Relaxed structures: ZnGeN2

In ZnGeN2, one Ge atom in 7 was replaced by V or Sb. All runs used one cell of 28 atoms, in which the atoms and the lattice relaxed.

V substituting for Ge in ZnGeN2 (R3m), 1 in 7, spin-polarized, relaxed in PBEsol (VASP):
{"group": "R3", "cell": {"a": 8.444, "c": 15.654}, "sites": [["Ge", "9b", 0.049, 0.8108, 0.6732], ["Ge", "9b", 0.1407, 0.4291, 0.0064], ["N", "3a", 0, 0, 0.1078], ["N", "3a", 0, 0, 0.6294], ["N", "9b", 0.0447, 0.8087, 0.2948], ["N", "9b", 0.049, 0.8102, 0.7875], ["N", "9b", 0.1361, 0.4204, 0.6292], ["N", "9b", 0.1424, 0.4285, 0.1207], ["V", "3a", 0, 0, 0.9996], ["Zn", "3a", 0, 0, 0.4972], ["Zn", "9b", 0.0487, 0.8072, 0.1627], ["Zn", "9b", 0.1438, 0.4281, 0.4975]]}

Sb substituting for Ge in ZnGeN2 (R3m), 1 in 7, spin-polarized, relaxed in PBEsol (VASP):
{"group": "R3", "cell": {"a": 8.558, "c": 15.73}, "sites": [["Ge", "9b", 0.0439, 0.8122, 0.6743], ["Ge", "9b", 0.142, 0.4359, 0.0062], ["N", "3a", 0, 0, 0.1246], ["N", "3a", 0, 0, 0.6292], ["N", "9b", 0.0415, 0.8053, 0.2952], ["N", "9b", 0.047, 0.8106, 0.7881], ["N", "9b", 0.1191, 0.3976, 0.6264], ["N", "9b", 0.1453, 0.4297, 0.1195], ["Sb", "3a", 0, 0, 0.9992], ["Zn", "3a", 0, 0, 0.4963], ["Zn", "9b", 0.048, 0.8061, 0.1624], ["Zn", "9b", 0.1393, 0.4242, 0.4948]]}
